Pd4Sn (Cmmm)

Pd4Sn was built from Pd4Si (Cmmm) by replacing Si by Sn.

The geometry is from r2SCAN (our DFT code, 500 eV cutoff) under symmetry constraints. Values from the hybrid HSE06 (our DFT code), PBEsol (our DFT code) and the machine-learned potential PET-OMat-S follow a separate relaxation.

Computing times, on virtual CPUs of a shared AMD EPYC server
Method | k-points | One run
r2SCAN (our DFT code) | 10×10×9 | 62 s on 1 CPU
r2SCAN (VASP) | 10×10×9 | not given
PBEsol (our DFT code) | 10×10×9 | 54 s on 1 CPU
r2SCAN+rVV10 (our DFT code) | 10×10×9 | 36 s on 1 CPU
TM (VASP) | 10×10×9 | not given
HSE06 (our DFT code) | 8×8×7 | 36 s on 6 CPUs
PET-OMat-S | n/a | under 1 s on 1 CPU
One run is the wall time to compute the 5-atom cell from scratch, at fixed geometry with those k-points, plus any analysis of its bands, orbitals and charges, which differs between methods.

HSE06 tends to make a metal's bands too wide and its moments too large, so a GGA is often nearer to measurement. The density of states is a broadened average over interpolated bands, and can be 20% or more from the value at the Fermi level itself.

{"space_group": "Cmmm (No. 65)", "abc_angstrom": [3.998, 11.128, 3.909], "angles": [90, 90, 90], "sites": [["Sn", "2a", 0, 0, 0], ["Pd", "4i", 0, 0.341, 0], ["Pd", "4j", 0, 0.161, 0.5]]}

Formation energy (eV/atom): r2SCAN gives −0.285, HSE06 gives −0.431, PBEsol gives −0.267, PET-OMat-S gives −0.287
Volume per atom (Å³): r2SCAN gives 17.39, HSE06 gives 17.41, PBEsol gives 17.02, PET-OMat-S gives 17.89
Bulk modulus (GPa): HSE06 gives 140, PBEsol gives 157, PET-OMat-S gives 131
Density of states at E_F (states/eV per atom): r2SCAN gives 0.47, HSE06 gives 0.29, PBEsol gives 0.52
Shear modulus (GPa): HSE06 gives 38, PBEsol gives 43, PET-OMat-S gives 38
Debye temperature from elasticity (K): HSE06 gives 248, PBEsol gives 263, PET-OMat-S gives 248
Highest phonon at Γ (cm⁻¹): r2SCAN gives 209, HSE06 gives 214, PBEsol gives 218, PET-OMat-S gives 199

It has no band gap in r2SCAN, and the states at the Fermi level are mainly Pd d. It has none in HSE06 either.

At 0 K, r2SCAN finds no imaginary vibration at the zone centre.